Relaxed structures: Ni7Si

A uniaxial stress strained Ni7Si along [111]. Positive strain is tensile. The atoms and the rest of the lattice relaxed, so that the only stress is the imposed one.

Ni7Si (Fm-3m), spin-polarized, relaxed in SOGGA (VASP):
{"group": "Fm-3m", "cell": {"a": 6.903}, "sites": [["Ni", "4a", 0, 0, 0], ["Ni", "24d", 0, 0.25, 0.25], ["Si", "4b", 0, 0, 0.5]]}

Ni7Si (Fm-3m), -2.4% uniaxial strain along [111], spin-polarized, relaxed in PBEsol (Quantum ESPRESSO):
{"group": "R-3m", "cell": {"a": 4.928, "c": 11.705}, "sites": [["Ni", "3a", 0, 0, 0], ["Ni", "9d", 0, 0.5, 0.5], ["Ni", "9e", 0, 0.5, 0], ["Si", "3b", 0, 0, 0.5]]}

Ni7Si (Fm-3m), -2.4% uniaxial strain along [111], spin-polarized, relaxed in SOGGA (VASP):
{"group": "R-3m", "cell": {"a": 4.912, "c": 11.669}, "sites": [["Ni", "3a", 0, 0, 0], ["Ni", "9d", 0, 0.5, 0.5], ["Ni", "9e", 0, 0.5, 0], ["Si", "3b", 0, 0, 0.5]]}

Ni7Si (Fm-3m), -1.2% uniaxial strain along [111], spin-polarized, relaxed in PBEsol (Quantum ESPRESSO):
{"group": "R-3m", "cell": {"a": 4.911, "c": 11.848}, "sites": [["Ni", "3a", 0, 0, 0], ["Ni", "9d", 0, 0.5, 0.5], ["Ni", "9e", 0, 0.5, 0], ["Si", "3b", 0, 0, 0.5]]}

Ni7Si (Fm-3m), -1.2% uniaxial strain along [111], spin-polarized, relaxed in SOGGA (VASP):
{"group": "R-3m", "cell": {"a": 4.896, "c": 11.813}, "sites": [["Ni", "3a", 0, 0, 0], ["Ni", "9d", 0, 0.5, 0.5], ["Ni", "9e", 0, 0.5, 0], ["Si", "3b", 0, 0, 0.5]]}

Ni7Si (Fm-3m), +1.2% uniaxial strain along [111], spin-polarized, relaxed in PBEsol (Quantum ESPRESSO):
{"group": "R-3m", "cell": {"a": 4.881, "c": 12.136}, "sites": [["Ni", "3a", 0, 0, 0], ["Ni", "9d", 0, 0.5, 0.5], ["Ni", "9e", 0, 0.5, 0], ["Si", "3b", 0, 0, 0.5]]}

Ni7Si (Fm-3m), +1.2% uniaxial strain along [111], spin-polarized, relaxed in SOGGA (VASP):
{"group": "R-3m", "cell": {"a": 4.867, "c": 12.1}, "sites": [["Ni", "3a", 0, 0, 0], ["Ni", "9d", 0, 0.5, 0.5], ["Ni", "9e", 0, 0.5, 0], ["Si", "3b", 0, 0, 0.5]]}

Ni7Si (Fm-3m), +2.4% uniaxial strain along [111], spin-polarized, relaxed in PBEsol (Quantum ESPRESSO):
{"group": "R-3m", "cell": {"a": 4.868, "c": 12.28}, "sites": [["Ni", "3a", 0, 0, 0], ["Ni", "9d", 0, 0.5, 0.5], ["Ni", "9e", 0, 0.5, 0], ["Si", "3b", 0, 0, 0.5]]}

Ni7Si (Fm-3m), +2.4% uniaxial strain along [111], spin-polarized, relaxed in SOGGA (VASP):
{"group": "R-3m", "cell": {"a": 4.854, "c": 12.243}, "sites": [["Ni", "3a", 0, 0, 0], ["Ni", "9d", 0, 0.5, 0.5], ["Ni", "9e", 0, 0.5, 0], ["Si", "3b", 0, 0, 0.5]]}

Ni7Si (Fm-3m), +2.4% uniaxial strain along [111], other dimensions held, spin-polarized, relaxed in PBEsol (Quantum ESPRESSO):
{"group": "R-3m", "cell": {"a": 4.896, "c": 12.28}, "sites": [["Ni", "3a", 0, 0, 0], ["Ni", "9d", 0, 0.5, 0.5], ["Ni", "9e", 0, 0.5, 0], ["Si", "3b", 0, 0, 0.5]]}

Ni7Si (Fm-3m), +2.4% uniaxial strain along [111], other dimensions held, spin-polarized, relaxed in SOGGA (VASP):
{"group": "R-3m", "cell": {"a": 4.881, "c": 12.243}, "sites": [["Ni", "3a", 0, 0, 0], ["Ni", "9d", 0, 0.5, 0.5], ["Ni", "9e", 0, 0.5, 0], ["Si", "3b", 0, 0, 0.5]]}
